Relaxed structures: ScInGa2N4

Films of ScInGa2N4 with (010) faces were cut to different thicknesses. Each has the bulk's composition, and bare surfaces. Indices refer to the conventional cell of the ordered crystal (C2/m). On the hexagonal axes of the simpler crystal in which Sc and In aren't told apart, (010) is of the type {11-20}. The in-plane lattice was held at the bulk's, and all atoms relaxed.

The (010) surface of ScInGa2N4 (C2/m), 4.7 Å film, relaxed in r2SCAN:
24
Lattice="5.3721 -0.0035 0 -1.7882 10.1598 0 0 0 16.1301" pbc="T T F"
In 1.792 5.078 6.326
Sc 0 0 6.546
N 1.885 1.422 6.557
N -0.143 3.618 6.607
N 3.727 6.538 6.607
N 1.699 8.735 6.557
Ga 3.532 2.549 6.661
Ga 0.051 7.607 6.661
In 2.686 -0.002 8.065
N 4.615 1.208 8.065
Ga 0.92 2.55 8.065
N 2.65 3.813 8.065
Sc -0.894 5.08 8.065
N 0.934 6.344 8.065
Ga 2.664 7.606 8.065
N -1.031 8.948 8.065
Ga 3.532 2.549 9.47
N -0.143 3.618 9.523
N 3.727 6.538 9.523
Ga 0.051 7.607 9.47
Sc 0 0 9.584
N 1.885 1.422 9.573
N 1.699 8.735 9.573
In 1.792 5.078 9.804

The (010) surface of ScInGa2N4 (C2/m), 4.7 Å film, relaxed in PBEsol:
24
Lattice="5.3598 0 0 -1.7776 10.1325 0 0 0 16.1301" pbc="T T F"
In 1.791 5.066 6.307
Sc 0 0 6.557
N 1.864 1.412 6.552
N -0.158 3.603 6.602
N 3.74 6.529 6.602
N 1.718 8.72 6.552
Ga 3.513 2.544 6.658
Ga 0.069 7.588 6.658
In 2.68 0 8.065
N 4.602 1.2 8.065
Ga 0.907 2.55 8.065
N 2.639 3.81 8.065
Sc -0.889 5.066 8.065
N 0.944 6.323 8.065
Ga 2.676 7.582 8.065
N -1.02 8.932 8.065
Ga 3.513 2.544 9.472
N -0.158 3.603 9.528
N 3.74 6.529 9.528
Ga 0.069 7.588 9.472
Sc 0 0 9.573
N 1.864 1.412 9.578
N 1.718 8.72 9.578
In 1.791 5.066 9.824

The (010) surface of ScInGa2N4 (C2/m), 6.3 Å film, relaxed in r2SCAN:
32
Lattice="5.3721 -0.0035 0 -1.7882 10.1598 0 0 0 17.6951" pbc="T T F"
Sc 0 0 6.283
N 2.014 1.473 6.367
N 1.57 8.683 6.367
In 1.792 5.078 6.556
N -0.016 3.78 6.746
N 3.6 6.377 6.746
Ga 3.659 2.591 6.804
Ga -0.075 7.566 6.804
N 4.686 1.219 7.719
Ga 1.029 2.452 7.704
Ga 2.555 7.704 7.704
N -1.102 8.937 7.719
In 2.686 -0.002 7.813
N 2.687 3.727 8.149
N 0.897 6.429 8.149
Sc -0.894 5.08 8.194
Sc 0 0 9.501
N 1.791 1.35 9.546
N 1.793 8.807 9.546
In 1.792 5.078 9.882
Ga 3.449 2.624 9.991
N -0.208 3.858 9.976
N 3.792 6.299 9.976
Ga 0.135 7.532 9.991
N 4.494 1.297 10.949
Ga 0.819 2.486 10.891
Ga 2.765 7.671 10.891
N -0.91 8.859 10.949
In 2.686 -0.002 11.139
N 2.464 3.604 11.328
N 1.12 6.553 11.328
Sc -0.894 5.08 11.412

The (010) surface of ScInGa2N4 (C2/m), 6.3 Å film, relaxed in PBEsol:
32
Lattice="5.3598 0 0 -1.7776 10.1325 0 0 0 17.6951" pbc="T T F"
Sc 0 0 6.299
N 1.995 1.467 6.366
N 1.588 8.665 6.366
In 1.791 5.066 6.556
Ga 3.647 2.586 6.793
N -0.017 3.772 6.751
N 3.599 6.36 6.751
Ga -0.065 7.546 6.793
N 4.672 1.218 7.731
Ga 1.026 2.45 7.727
Ga 2.556 7.683 7.727
N -1.09 8.915 7.731
In 2.68 0 7.813
N 2.687 3.719 8.158
Sc -0.889 5.066 8.2
N 0.895 6.414 8.158
Sc 0 0 9.495
N 1.784 1.348 9.537
N 1.799 8.785 9.537
In 1.791 5.066 9.882
Ga 3.445 2.616 9.968
N -0.201 3.849 9.965
N 3.784 6.284 9.965
Ga 0.137 7.516 9.968
N 4.488 1.294 10.945
Ga 0.824 2.48 10.902
Ga 2.759 7.653 10.902
N -0.906 8.838 10.945
In 2.68 0 11.139
N 2.476 3.599 11.329
N 1.106 6.533 11.329
Sc -0.889 5.066 11.396

The (010) surface of ScInGa2N4 (C2/m), 7.8 Å film, relaxed in r2SCAN:
40
Lattice="5.3721 -0.0035 0 -1.7882 10.1598 0 0 0 19.2601" pbc="T T F"
In 1.792 5.078 6.338
Sc 0 0 6.526
N 1.874 1.416 6.533
N 1.71 8.741 6.533
N -0.074 3.681 6.605
N 3.658 6.476 6.605
Ga 3.564 2.529 6.722
Ga 0.02 7.627 6.722
Ga 0.928 2.55 7.949
Ga 2.656 7.606 7.949
In 2.686 -0.002 7.983
N 4.593 1.266 7.986
N 2.672 3.766 8.033
Sc -0.894 5.08 7.99
N 0.912 6.39 8.033
N -1.009 8.89 7.986
Sc 0 0 9.63
N 1.863 1.399 9.63
Ga 3.586 2.571 9.63
N -0.069 3.679 9.63
In 1.792 5.078 9.63
N 3.653 6.477 9.63
Ga -0.002 7.585 9.63
N 1.721 8.757 9.63
N 2.672 3.766 11.227
N 0.912 6.39 11.227
In 2.686 -0.002 11.277
N 4.593 1.266 11.274
Ga 0.928 2.55 11.311
Sc -0.894 5.08 11.27
Ga 2.656 7.606 11.311
N -1.009 8.89 11.274
Ga 3.564 2.529 12.538
Ga 0.02 7.627 12.538
Sc 0 0 12.734
N 1.874 1.416 12.727
N -0.074 3.681 12.656
N 3.658 6.476 12.656
N 1.71 8.741 12.727
In 1.792 5.078 12.922

The (010) surface of ScInGa2N4 (C2/m), 7.8 Å film, relaxed in PBEsol:
40
Lattice="5.3598 0 0 -1.7776 10.1325 0 0 0 19.2601" pbc="T T F"
In 1.791 5.066 6.335
Sc 0 0 6.547
N 1.86 1.407 6.528
N 1.722 8.726 6.528
N -0.082 3.665 6.607
N 3.664 6.467 6.607
Ga 3.555 2.525 6.714
Ga 0.027 7.607 6.714
In 2.68 0 7.983
N 4.582 1.264 8.002
Ga 0.93 2.548 7.955
N 2.666 3.764 8.03
Sc -0.889 5.066 7.998
N 0.917 6.368 8.03
Ga 2.652 7.585 7.955
N -1 8.869 8.002
Sc 0 0 9.63
N 1.851 1.406 9.63
Ga 3.593 2.546 9.63
N -0.073 3.679 9.63
In 1.791 5.066 9.63
N 3.655 6.454 9.63
Ga -0.011 7.586 9.63
N 1.731 8.727 9.63
N 2.666 3.764 11.23
N 0.917 6.368 11.23
In 2.68 0 11.277
N 4.582 1.264 11.258
Ga 0.93 2.548 11.305
Sc -0.889 5.066 11.262
Ga 2.652 7.585 11.305
N -1 8.869 11.258
Ga 3.555 2.525 12.546
Ga 0.027 7.607 12.546
Sc 0 0 12.713
N 1.86 1.407 12.732
N -0.082 3.665 12.654
N 3.664 6.467 12.654
N 1.722 8.726 12.732
In 1.791 5.066 12.925
